Computed properties of W3O5S4 (Amm2)

The starting structure is that of WO3 (P6/mmm), with 4/9 of the O replaced by S in one ordered arrangement.

Method
The geometry is from rev-vdW-DF2 (VASP, 520 eV cutoff) under symmetry constraints. Single-point runs followed with rSCAN (VASP).

Computing times, on virtual CPUs of a shared server
Method | k-points | One run
rev-vdW-DF2 (VASP) | 8×4×4 | 2.4 min on 8 CPUs
rSCAN (VASP) | 8×4×4 | 7.1 min on 2 CPUs
One run is the wall time to compute the 12-atom cell from scratch, at fixed geometry with those k-points, plus any analysis of its bands, orbitals and charges, which differs between methods.

A machine-learned potential finds that this structure, once disturbed, distorts and gains at least 95 meV per atom. Spin-orbit coupling is left out of the properties listed below, though the crystal holds W. The formation energy's elemental references include the S8 molecule.

Structure
Orthorhombic, Amm2 (No. 38), with a = 3.762 Å, b = 7.574 Å, c = 17.601 Å
O 2a (0, 0, 0.2897), 2a (0, 0, 0.7675), 4d (0, 0.320, 0.0774), 2b (1/2, 0, 0.4847)
S 4d (0, 0.288, 0.4049), 4e (1/2, 0.224, 0.2063)
W 4d (0, 0.251, 0.2822), 2a (0, 0, 0.5165)

Properties
Method | Band gap (eV) | Formation energy (eV/atom) | Volume per atom (Å³)
rev-vdW-DF2 | 0.16 | −1.251 | 20.90
rSCAN | 0.36 | n/a | n/a

The rev-vdW-DF2 gap is so narrow that the bands may be crossed or inverted.